Tetragonal LiMn2GaO4 from first principles

LiMn2GaO4 was derived from LiZn2GaO4 (I-42m) by replacing Zn by Mn.

Our DFT code relaxed the cell in HSE06, with our DFT code's soft PAW datasets, plane waves to 420 eV, Gaussian smearing of 0.02 eV. That geometry also served for PBEsol+SOC (VASP). A copy was also relaxed with r2SCAN (our DFT code).

Computing times, on virtual CPUs of a shared AMD EPYC server
Method | k-points | One run
HSE06 (our DFT code) | 7×7×7 | 75 s on 6 CPUs
r2SCAN (our DFT code) | 7×7×7 | 81 s on 1 CPU
PBEsol+SOC (VASP) | 7×7×7 | not given
mBJ (VASP) | 7×7×7 | not given
TASK (VASP) | 7×7×7 | not given
HISS (our DFT code) | 4×4×4 | 74 s on 2 CPUs
PBEsol+DMFT (w2dynamics) | 10×10×10 | not given
One run is the wall time to compute the 8-atom cell from scratch, at fixed geometry with those k-points, plus any analysis of its bands, orbitals and charges, which differs between methods. Semilocal runs correct the energies, forces and stresses of HISS (our DFT code) for a coarse k-mesh, and a single run's time leaves them out. DMFT's k-points and times are for primitive cells, which can have fewer atoms, and one run covers its bands and all the iterations of its loop.

The formation energy's elemental references include antiferromagnetic fcc Mn. Bulk LiMn2GaO4 was computed with parallel spins. At its relaxed geometry under PBEsol, the lower of two antiparallel starts ends about 280 meV per magnetic atom lower, so the moment, gap and stability given are not the ground state's.

The crystal is tetragonal (I-42m). Its primitive cell in POSCAR format:
LiMn2GaO4
1.0
-2.3241 2.3241 4.5443
2.3241 -2.3241 4.5443
2.3241 2.3241 -4.5443
Li O Mn Ga
1 4 2 1
Direct
0 0 0
0.1511 0.617 0
0.383 0.383 0.5341
0.617 0.1511 0
0.8489 0.8489 0.4659
0.25 0.75 0.5
0.75 0.25 0.5
0.5 0.5 0

Li has 4 O at 2.05 Å; Mn has 4 O at 2.05 Å; Ga has 4 O at 1.86 Å.

Property | HSE06 | r2SCAN | PBEsol+SOC
Band gap (eV) | 1.71 | 0.26 | 0.00
Formation energy (eV/atom) | −1.957 | −2.003 | n/a
Spin moment per atom (μB) | 1.25 | 1.25 | 1.25
Volume per atom (Å³) | 12.27 | 12.15 | n/a
Highest TO phonon at Γ (cm⁻¹) | 645 | 633 | n/a

The hybrid HISS in our DFT code disagrees on the band gap, giving 2.72 eV. Dynamical mean-field theory (PBEsol+DMFT in w2dynamics; U = 6.8 eV and J = 0.76 eV on Mn d; a static U of 8 eV on O p) describes the paramagnet at 600 K. Such results depend on U and J, and a gap is typically 0.6 eV off. The paramagnet is an insulator, whose gap is set by a wide band with few states. It has a gap of about 2.7 eV and unscreened d moments of up to 4.8 μB.

At 0 K, HSE06 finds no imaginary vibration at the zone centre.